Relaxed structures: Mg2Pd3O8

In Mg2Pd3O8, one Pd atom in 6 was replaced by Cu, Ir or Au. All runs used one cell of 26 atoms, in which the atoms and the lattice relaxed.

Cu substituting for Pd in Mg2Pd3O8 (P63mc), 1 in 6, spin-polarized, relaxed in PBEsol:
26
Lattice="5.2664 0.0327 -2.9935 -5.2664 -0.0327 -2.9935 0.0569 9.0028 0" pbc="T T T"
O -0.869 5.9 -4.561
O 0.875 1.222 -4.549
Pd -0.851 2.179 -4.502
Pd 0.908 6.769 -4.504
O -2.509 3.306 -4.341
O 2.605 7.811 -4.287
Mg 1.792 0.25 -2.994
O -1.746 1.157 -2.994
O 3.615 1.205 -2.994
Pd -3.497 2.182 -2.994
O -0.173 3.321 -2.994
Mg 1.752 3.708 -2.994
Mg -1.712 4.769 -2.994
O -3.553 5.707 -2.994
O 1.611 5.676 -2.994
Cu 3.547 6.808 -2.994
O -5.06 7.806 -2.994
Mg -1.695 7.915 -2.994
O 0.249 7.919 -2.994
O 2.605 7.811 -1.7
O -2.509 3.306 -1.646
Pd -0.851 2.179 -1.485
Pd 0.908 6.769 -1.484
O 0.875 1.222 -1.438
O -0.869 5.9 -1.426
O 0.019 3.189 0

Ir substituting for Pd in Mg2Pd3O8 (P63mc), 1 in 6, spin-polarized, relaxed in PBEsol:
26
Lattice="5.2646 -0.0131 -3.0301 -5.2646 0.0131 -3.0301 -0.0228 9.0589 0" pbc="T T T"
O 0.829 1.251 -4.599
Pd -0.885 2.242 -4.559
O -0.865 5.79 -4.621
Pd 0.867 6.759 -4.553
O -2.552 3.371 -4.395
O 2.54 7.871 -4.367
Mg 1.732 0.263 -3.03
O -1.777 1.248 -3.03
O 3.569 1.225 -3.03
Pd -3.54 2.253 -3.03
O 5.251 3.209 -3.03
O -0.202 3.373 -3.03
Mg 1.731 3.67 -3.03
Mg -1.77 4.776 -3.03
O 1.733 5.745 -3.03
O -3.541 5.788 -3.03
Ir 3.533 6.733 -3.03
O -5.235 7.751 -3.03
O 0.143 7.898 -3.03
Mg -1.79 8.246 -3.03
O -2.552 3.371 -1.665
O 2.54 7.871 -1.693
O 0.829 1.251 -1.461
Pd -0.885 2.242 -1.502
Pd 0.867 6.759 -1.507
O -0.865 5.79 -1.439

Au substituting for Pd in Mg2Pd3O8 (P63mc), 1 in 6, spin-polarized, relaxed in PBEsol:
26
Lattice="5.353 0.0109 -3.0168 -5.353 -0.0109 -3.0168 0.0189 9.0048 0" pbc="T T T"
O 0.854 1.28 -4.557
O -0.811 5.778 -4.572
Pd -0.901 2.214 -4.539
Pd 0.922 6.73 -4.54
O -2.582 3.326 -4.383
O 2.598 7.835 -4.38
Mg 1.78 0.273 -3.017
O -1.812 1.22 -3.017
O 3.644 1.203 -3.017
Pd -3.592 2.227 -3.017
O 5.346 3.205 -3.017
O -0.232 3.341 -3.017
Mg 1.72 3.588 -3.017
Mg -1.769 4.765 -3.017
O 1.554 5.609 -3.017
O -3.628 5.691 -3.017
Au 3.612 6.755 -3.017
O -5.036 7.828 -3.017
O 0.228 7.876 -3.017
Mg -1.729 8.138 -3.017
O -2.582 3.326 -1.651
O 2.598 7.835 -1.654
O 0.854 1.28 -1.477
Pd -0.901 2.214 -1.494
O -0.811 5.778 -1.461
Pd 0.922 6.73 -1.493
